Relaxed structures: Nb8In

Films of Nb8In with (100) faces were cut to different thicknesses. Each has the bulk's composition, and bare surfaces. The in-plane lattice was held at the bulk's, and all atoms relaxed.

The (100) surface of Nb8In (I4/mmm), 4.9 Å film, relaxed in r2SCAN:
9
Lattice="9.9071 0 0 0 3.3835 0 0 0 16.3661" pbc="T T F"
Nb 0 0 6.654
Nb 3.026 0 6.799
Nb 6.881 0 6.799
Nb 1.552 1.692 8.183
In 4.954 1.692 8.183
Nb 8.355 1.692 8.183
Nb 3.026 0 9.567
Nb 6.881 0 9.567
Nb 0 0 9.713

The (100) surface of Nb8In (I4/mmm), 4.9 Å film, relaxed in PBEsol:
9
Lattice="9.8267 0 0 0 3.3444 0 0 0 16.3661" pbc="T T F"
Nb 0 0 6.659
Nb 3.007 0 6.792
Nb 6.82 0 6.792
Nb 1.541 1.672 8.183
In 4.913 1.672 8.183
Nb 8.286 1.672 8.183
Nb 3.007 0 9.575
Nb 6.82 0 9.575
Nb 0 0 9.707

The (100) surface of Nb8In (I4/mmm), 9.8 Å film, relaxed in r2SCAN:
18
Lattice="9.9071 0 0 0 3.3835 0 0 0 21.2795" pbc="T T F"
Nb 0 0 6.552
Nb 2.627 0 6.611
Nb 7.28 0 6.611
In 4.954 1.692 7.694
Nb 1.548 1.692 8.341
Nb 8.359 1.692 8.341
Nb 3.327 0 9.705
Nb 6.58 0 9.705
Nb 0 0 10.057
Nb 4.954 1.692 11.223
Nb 1.626 1.692 11.575
Nb 8.281 1.692 11.575
Nb 3.405 0 12.939
Nb 6.502 0 12.939
In 0 0 13.585
Nb 2.327 1.692 14.668
Nb 4.954 1.692 14.728
Nb 7.581 1.692 14.668

The (100) surface of Nb8In (I4/mmm), 9.8 Å film, relaxed in PBEsol:
18
Lattice="9.8267 0 0 0 3.3444 0 0 0 21.2795" pbc="T T F"
Nb 0 0 6.6
Nb 2.614 0 6.629
Nb 7.212 0 6.629
In 4.913 1.672 7.723
Nb 1.541 1.672 8.358
Nb 8.285 1.672 8.358
Nb 3.292 0 9.715
Nb 6.535 0 9.715
Nb 0 0 10.055
Nb 4.913 1.672 11.224
Nb 1.622 1.672 11.564
Nb 8.205 1.672 11.564
Nb 3.372 0 12.922
Nb 6.455 0 12.922
In 0 0 13.557
Nb 2.299 1.672 14.651
Nb 4.913 1.672 14.679
Nb 7.528 1.672 14.651

The (100) surface of Nb8In (I4/mmm), 14.7 Å film, relaxed in r2SCAN:
27
Lattice="9.9071 0 0 0 3.3835 0 0 0 26.1929" pbc="T T F"
Nb 0 0 6.491
Nb 2.648 0 6.561
Nb 7.259 0 6.561
In 4.954 1.692 7.674
Nb 1.568 1.692 8.266
Nb 8.339 1.692 8.266
Nb 3.38 0 9.746
Nb 6.527 0 9.746
Nb 0 0 9.933
Nb 1.759 1.692 11.433
Nb 8.148 1.692 11.433
Nb 4.954 1.692 11.455
In 0 0 13.096
Nb 3.306 0 13.096
Nb 6.601 0 13.096
Nb 4.954 1.692 14.737
Nb 1.759 1.692 14.76
Nb 8.148 1.692 14.76
Nb 0 0 16.26
Nb 3.38 0 16.447
Nb 6.527 0 16.447
Nb 1.568 1.692 17.927
Nb 8.339 1.692 17.927
In 4.954 1.692 18.519
Nb 2.648 0 19.632
Nb 7.259 0 19.632
Nb 0 0 19.702

The (100) surface of Nb8In (I4/mmm), 14.7 Å film, relaxed in PBEsol:
27
Lattice="9.8267 0 0 0 3.3444 0 0 0 26.1929" pbc="T T F"
Nb 0 0 6.58
Nb 2.638 0 6.6
Nb 7.189 0 6.6
In 4.913 1.672 7.734
Nb 1.568 1.672 8.314
Nb 8.259 1.672 8.314
Nb 3.34 0 9.786
Nb 6.487 0 9.786
Nb 0 0 9.964
Nb 1.737 1.672 11.457
Nb 4.913 1.672 11.461
Nb 8.089 1.672 11.457
In 0 0 13.096
Nb 3.292 0 13.096
Nb 6.535 0 13.096
Nb 1.737 1.672 14.736
Nb 4.913 1.672 14.732
Nb 8.089 1.672 14.736
Nb 0 0 16.229
Nb 3.34 0 16.407
Nb 6.487 0 16.407
Nb 1.568 1.672 17.878
Nb 8.259 1.672 17.878
In 4.913 1.672 18.459
Nb 0 0 19.613
Nb 2.638 0 19.593
Nb 7.189 0 19.593

The (100) surface of Nb8In (I4/mmm), 19.7 Å film, relaxed in r2SCAN:
36
Lattice="9.9071 0 0 0 3.3835 0 0 0 31.1062" pbc="T T F"
Nb 0 0 6.492
Nb 2.66 0 6.561
Nb 7.247 0 6.561
In 4.954 1.692 7.706
Nb 1.57 1.692 8.257
Nb 8.337 1.692 8.257
Nb 3.354 0 9.747
Nb 6.553 0 9.747
Nb 0 0 9.921
Nb 1.745 1.692 11.441
Nb 4.954 1.692 11.399
Nb 8.162 1.692 11.441
In 0 0 13.101
Nb 3.316 0 13.056
Nb 6.591 0 13.056
Nb 4.954 1.692 14.699
Nb 1.69 1.692 14.797
Nb 8.217 1.692 14.797
Nb 3.263 0 16.309
Nb 6.644 0 16.309
Nb 0 0 16.407
In 4.954 1.692 18.005
Nb 1.638 1.692 18.05
Nb 8.27 1.692 18.05
Nb 0 0 19.707
Nb 3.208 0 19.665
Nb 6.699 0 19.665
Nb 4.954 1.692 21.186
Nb 1.6 1.692 21.359
Nb 8.307 1.692 21.359
Nb 3.384 0 22.849
Nb 6.523 0 22.849
In 0 0 23.4
Nb 2.293 1.692 24.545
Nb 7.614 1.692 24.545
Nb 4.954 1.692 24.614

The (100) surface of Nb8In (I4/mmm), 19.7 Å film, relaxed in PBEsol:
36
Lattice="9.8267 0 0 0 3.3444 0 0 0 31.1062" pbc="T T F"
Nb 0 0 6.592
Nb 2.639 0 6.61
Nb 7.188 0 6.61
In 4.913 1.672 7.753
Nb 1.567 1.672 8.322
Nb 8.259 1.672 8.322
Nb 3.33 0 9.79
Nb 6.497 0 9.79
Nb 0 0 9.973
Nb 4.913 1.672 11.436
Nb 1.734 1.672 11.476
Nb 8.093 1.672 11.476
In 0 0 13.12
Nb 3.292 0 13.078
Nb 6.535 0 13.078
Nb 4.913 1.672 14.707
Nb 1.679 1.672 14.8
Nb 8.148 1.672 14.8
Nb 3.235 0 16.306
Nb 6.592 0 16.306
Nb 0 0 16.399
Nb 1.621 1.672 18.028
In 4.913 1.672 17.987
Nb 8.205 1.672 18.028
Nb 3.18 0 19.63
Nb 6.647 0 19.63
Nb 0 0 19.671
Nb 4.913 1.672 21.133
Nb 1.584 1.672 21.316
Nb 8.243 1.672 21.316
Nb 3.346 0 22.785
Nb 6.481 0 22.785
In 0 0 23.353
Nb 2.274 1.672 24.496
Nb 4.913 1.672 24.514
Nb 7.553 1.672 24.496
